Relaxed structures: Pb4Sn2Se3Te3

One point defect at a time was put into Pb4Sn2Se3Te3: Se vacancy (site 1 of 3); Sn-on-Se antisite (site 1 of 3); Te-on-Se antisite (site 2 of 3). The perfect cell has 24 atoms. Its lattice was held, and the atoms relaxed.

Pb4Sn2Se3Te3 (P1), relaxed in PBEsol:
24
Lattice="2.5718 -4.3939 -7.1476 -2.5721 -4.3944 7.1479 -8.9627 2.197 -7.1347" pbc="T T T"
Pb -6.505 -2.195 -8.866
Te -4.932 -4.398 -7.154
Te -1.348 -2.2 -7.235
Se -8.901 -2.198 -7.137
Pb -7.671 -4.392 -5.367
Pb -7.671 0.003 -5.367
Sn -0.18 -4.393 -5.349
Pb -3.849 -6.587 -5.102
Pb -3.848 -2.193 -5.102
Se -6.413 -6.592 -3.585
Se -2.372 -4.396 -3.562
Se -6.413 -2.198 -3.585
Sn -5.209 -4.394 -1.939
Sn -5.209 0 -1.939
Pb -1.255 -6.586 -1.692
Pb -9.077 -2.196 -1.718
Pb -1.255 -2.192 -1.692
Te -3.92 -2.2 -0.087
Te -7.504 -4.398 -0.007
Se -11.473 -2.198 0.01
Sn -2.752 -4.394 1.799
Te -1.285 -6.596 3.46
Te -1.285 -2.201 3.46
Se -4.944 -4.396 3.586

A neutral Se vacancy (site 1 of 3) in Pb4Sn2Se3Te3 (P1), 24-atom cell, relaxed in PBEsol:
23
Lattice="2.5718 -4.3939 -7.1476 -2.5721 -4.3944 7.1479 -8.9627 2.197 -7.1347" pbc="T T T"
Se -3.873 -2.2 -10.737
Pb -6.46 -2.188 -8.884
Te -4.947 -4.424 -7.183
Se -8.926 -2.204 -7.144
Pb -7.622 -4.343 -5.394
Pb -7.606 -0.071 -5.374
Sn -0.256 -4.389 -5.309
Pb -3.808 -6.57 -5.093
Pb -3.838 -2.205 -5.126
Se -6.456 -2.206 -3.609
Se -2.42 -4.366 -3.482
Sn -5.192 -4.41 -1.953
Sn -5.175 0.007 -1.964
Pb -1.186 -2.1 -1.688
Pb -1.127 -6.725 -1.645
Pb -9.314 -2.183 -1.589
Te -3.907 -6.6 -0.112
Te -3.939 -2.193 -0.098
Te -7.547 -4.35 -0.032
Sn -2.68 -4.392 1.753
Te -1.288 -6.577 3.463
Te -1.291 -2.201 3.452
Se -4.939 -4.404 3.567

A neutral Sn-on-Se antisite (site 1 of 3) in Pb4Sn2Se3Te3 (P1), 24-atom cell, relaxed in PBEsol:
24
Lattice="2.5718 -4.3939 -7.1476 -2.5721 -4.3944 7.1479 -8.9627 2.197 -7.1347" pbc="T T T"
Sn -6.368 -2.208 -14.252
Se -3.864 -2.189 -10.66
Pb -6.477 -2.183 -8.859
Te -5 -4.397 -7.167
Te -1.359 -2.193 -7.226
Se -8.952 -2.194 -7.09
Sn 0.102 -4.403 -5.549
Pb -7.671 -4.408 -5.365
Pb -7.616 0.019 -5.359
Pb -3.822 -6.588 -5.101
Pb -3.782 -2.206 -5.132
Te 1.188 -2.21 -3.699
Se -2.606 -4.406 -3.489
Se -6.336 -2.189 -3.541
Sn -5.088 -4.379 -1.997
Sn -5.201 -0.009 -1.945
Pb -9.003 -2.22 -1.765
Pb -1.189 -6.551 -1.679
Pb -1.22 -2.233 -1.695
Te -3.979 -2.187 -0.064
Te -7.58 -4.405 0.009
Sn -2.774 -4.381 1.798
Te -1.363 -2.184 3.463
Se -5.024 -4.399 3.602

A neutral Te-on-Se antisite (site 2 of 3) in Pb4Sn2Se3Te3 (P1), 24-atom cell, relaxed in PBEsol:
24
Lattice="2.5718 -4.3939 -7.1476 -2.5721 -4.3944 7.1479 -8.9627 2.197 -7.1347" pbc="T T T"
Se -3.847 -2.199 -10.722
Sn -2.593 -4.319 -9.039
Pb -6.493 -2.184 -8.859
Te -4.935 -4.396 -7.15
Se 2.502 -4.399 -7.159
Se -8.911 -2.195 -7.137
Pb -7.73 -4.45 -5.435
Pb -7.704 0.064 -5.436
Sn -0.136 -4.42 -5.35
Pb -3.764 -2.192 -5.161
Pb -3.859 -6.587 -5.115
Se -2.386 -4.404 -3.569
Te -6.454 -2.199 -3.564
Te -10.217 -0.008 -3.647
Sn -5.147 -4.466 -1.9
Pb -1.246 -6.562 -1.737
Pb -9.132 -2.208 -1.671
Pb -1.293 -2.213 -1.728
Te -3.927 -2.202 -0.074
Te -3.833 -6.593 -0.03
Te -7.491 -4.401 -0.003
Sn -2.724 -4.366 1.811
Te -1.289 -6.595 3.476
Se -4.948 -4.39 3.587
